Relaxed structures: InAl4AsSb4

One point defect at a time was put into InAl4AsSb4: Al-on-As antisite; Sb vacancy (site 2 of 4). The perfect cell has 70 atoms. Its lattice was held, and the atoms relaxed.

InAl4AsSb4 (R3m), relaxed in r2SCAN:
{"group": "R3m", "cell": {"a": 4.351, "c": 53.4}, "sites": [["Al", "3a", 0, 0, 0.0021], ["Al", "3a", 0, 0, 0.4025], ["Al", "3a", 0, 0, 0.6019], ["Al", "3a", 0, 0, 0.795], ["As", "3a", 0, 0, 0.4487], ["In", "3a", 0, 0, 0.1991], ["Sb", "3a", 0, 0, 0.0521], ["Sb", "3a", 0, 0, 0.2518], ["Sb", "3a", 0, 0, 0.6519], ["Sb", "3a", 0, 0, 0.8448]]}

A neutral Al-on-As antisite in InAl4AsSb4 (R3m), 70-atom cell, spin-polarized, relaxed in r2SCAN:
{"group": "R3", "cell": {"a": 11.51, "c": 53.4}, "sites": [["Al", "3a", 0, 0, 0.2837], ["Al", "3a", 0, 0, 0.4913], ["Al", "3a", 0, 0, 0.6837], ["Al", "3a", 0, 0, 0.8351], ["Al", "3a", 0, 0, 0.8847], ["Al", "9b", 0.044, 0.8087, 0.1579], ["Al", "9b", 0.0461, 0.8095, 0.5496], ["Al", "9b", 0.0481, 0.8089, 0.95], ["Al", "9b", 0.0488, 0.8094, 0.3502], ["Al", "9b", 0.1392, 0.4222, 0.4928], ["Al", "9b", 0.1425, 0.4291, 0.2834], ["Al", "9b", 0.1427, 0.4302, 0.883], ["Al", "9b", 0.1434, 0.4285, 0.6836], ["As", "9b", 0.0425, 0.8096, 0.5034], ["As", "9b", 0.142, 0.4335, 0.8368], ["In", "3a", 0, 0, 0.0864], ["In", "9b", 0.0471, 0.8125, 0.7535], ["In", "9b", 0.1433, 0.4283, 0.0858], ["Sb", "3a", 0, 0, 0.0337], ["Sb", "3a", 0, 0, 0.2339], ["Sb", "3a", 0, 0, 0.441], ["Sb", "3a", 0, 0, 0.6337], ["Sb", "9b", 0.0468, 0.8082, 0.1077], ["Sb", "9b", 0.0478, 0.8101, 0.7007], ["Sb", "9b", 0.0485, 0.8079, 0.9], ["Sb", "9b", 0.0487, 0.8099, 0.3003], ["Sb", "9b", 0.1402, 0.425, 0.442], ["Sb", "9b", 0.1423, 0.4291, 0.2335], ["Sb", "9b", 0.1435, 0.4282, 0.0332], ["Sb", "9b", 0.1436, 0.429, 0.6335]]}

A neutral Al-on-As antisite in InAl4AsSb4 (R3m), 70-atom cell, spin-polarized, relaxed in PBEsol:
{"group": "R3", "cell": {"a": 11.475, "c": 53.187}, "sites": [["Al", "3a", 0, 0, 0.259], ["Al", "3a", 0, 0, 0.3082], ["Al", "3a", 0, 0, 0.4591], ["Al", "3a", 0, 0, 0.6516], ["Al", "3a", 0, 0, 0.8591], ["Al", "9b", 0.0461, 0.2365, 0.9265], ["Al", "9b", 0.0465, 0.2375, 0.5262], ["Al", "9b", 0.0484, 0.2381, 0.1259], ["Al", "9b", 0.0506, 0.245, 0.3163], ["Al", "9b", 0.1416, 0.71, 0.6516], ["Al", "9b", 0.1424, 0.7148, 0.8596], ["Al", "9b", 0.1425, 0.7156, 0.4593], ["Al", "9b", 0.1425, 0.7126, 0.2599], ["As", "9b", 0.0414, 0.2331, 0.9729], ["As", "9b", 0.1427, 0.7088, 0.3063], ["In", "3a", 0, 0, 0.0564], ["In", "9b", 0.0475, 0.2382, 0.7238], ["In", "9b", 0.1461, 0.7136, 0.0559], ["Sb", "3a", 0, 0, 0.109], ["Sb", "3a", 0, 0, 0.5091], ["Sb", "3a", 0, 0, 0.7019], ["Sb", "3a", 0, 0, 0.909], ["Sb", "9b", 0.0462, 0.2375, 0.5761], ["Sb", "9b", 0.048, 0.2376, 0.176], ["Sb", "9b", 0.0484, 0.2416, 0.3672], ["Sb", "9b", 0.0487, 0.2385, 0.7763], ["Sb", "9b", 0.1415, 0.7139, 0.7018], ["Sb", "9b", 0.1418, 0.715, 0.9097], ["Sb", "9b", 0.143, 0.7154, 0.5092], ["Sb", "9b", 0.1436, 0.7145, 0.1086]]}

A neutral Sb vacancy (site 2 of 4) in InAl4AsSb4 (R3m), 70-atom cell, spin-polarized, relaxed in r2SCAN:
{"group": "R3", "cell": {"a": 11.51, "c": 53.4}, "sites": [["Al", "3a", 0, 0, 0.2056], ["Al", "3a", 0, 0, 0.3996], ["Al", "3a", 0, 0, 0.5983], ["Al", "3a", 0, 0, 0.9988], ["Al", "9b", 0.0447, 0.8078, 0.066], ["Al", "9b", 0.0458, 0.8076, 0.2645], ["Al", "9b", 0.0463, 0.8129, 0.8709], ["Al", "9b", 0.0476, 0.8094, 0.6656], ["Al", "9b", 0.1366, 0.4204, 0.3996], ["Al", "9b", 0.1425, 0.4284, 0.5983], ["Al", "9b", 0.1432, 0.4276, 0.2058], ["Al", "9b", 0.1434, 0.4294, 0.9985], ["As", "3a", 0, 0, 0.552], ["As", "9b", 0.0446, 0.8065, 0.218], ["As", "9b", 0.142, 0.4279, 0.5521], ["In", "3a", 0, 0, 0.7433], ["In", "9b", 0.0602, 0.8089, 0.4694], ["In", "9b", 0.1479, 0.4143, 0.8028], ["Sb", "3a", 0, 0, 0.1557], ["Sb", "3a", 0, 0, 0.3494], ["Sb", "3a", 0, 0, 0.9487], ["Sb", "9b", 0.033, 0.8481, 0.8209], ["Sb", "9b", 0.0453, 0.8089, 0.4166], ["Sb", "9b", 0.0477, 0.8094, 0.6154], ["Sb", "9b", 0.0485, 0.81, 0.0158], ["Sb", "9b", 0.1425, 0.428, 0.3492], ["Sb", "9b", 0.1427, 0.4299, 0.9484], ["Sb", "9b", 0.1431, 0.4313, 0.7498], ["Sb", "9b", 0.1457, 0.4205, 0.1559]]}

A neutral Sb vacancy (site 2 of 4) in InAl4AsSb4 (R3m), 70-atom cell, spin-polarized, relaxed in PBEsol:
{"group": "R3", "cell": {"a": 11.475, "c": 53.187}, "sites": [["Al", "3a", 0, 0, 0.0012], ["Al", "3a", 0, 0, 0.4018], ["Al", "3a", 0, 0, 0.6002], ["Al", "3a", 0, 0, 0.7944], ["Al", "9b", 0.0466, 0.237, 0.6681], ["Al", "9b", 0.0474, 0.2383, 0.0684], ["Al", "9b", 0.0489, 0.2391, 0.461], ["Al", "9b", 0.0494, 0.2458, 0.2667], ["Al", "9b", 0.1404, 0.712, 0.4024], ["Al", "9b", 0.1408, 0.7109, 0.6006], ["Al", "9b", 0.1428, 0.7143, 0.001], ["Al", "9b", 0.1466, 0.7129, 0.796], ["As", "3a", 0, 0, 0.4483], ["As", "9b", 0.0474, 0.2387, 0.1148], ["As", "9b", 0.1392, 0.7107, 0.449], ["In", "3a", 0, 0, 0.2558], ["In", "9b", 0.0694, 0.2536, 0.8638], ["In", "9b", 0.1413, 0.7267, 0.1971], ["Sb", "3a", 0, 0, 0.0513], ["Sb", "3a", 0, 0, 0.6505], ["Sb", "3a", 0, 0, 0.8445], ["Sb", "9b", 0.0447, 0.235, 0.9166], ["Sb", "9b", 0.0456, 0.2365, 0.7184], ["Sb", "9b", 0.0478, 0.2384, 0.3172], ["Sb", "9b", 0.0584, 0.247, 0.5109], ["Sb", "9b", 0.1419, 0.7116, 0.2498], ["Sb", "9b", 0.1428, 0.7144, 0.0512], ["Sb", "9b", 0.1434, 0.7155, 0.6508], ["Sb", "9b", 0.1801, 0.1486, 0.1795]]}
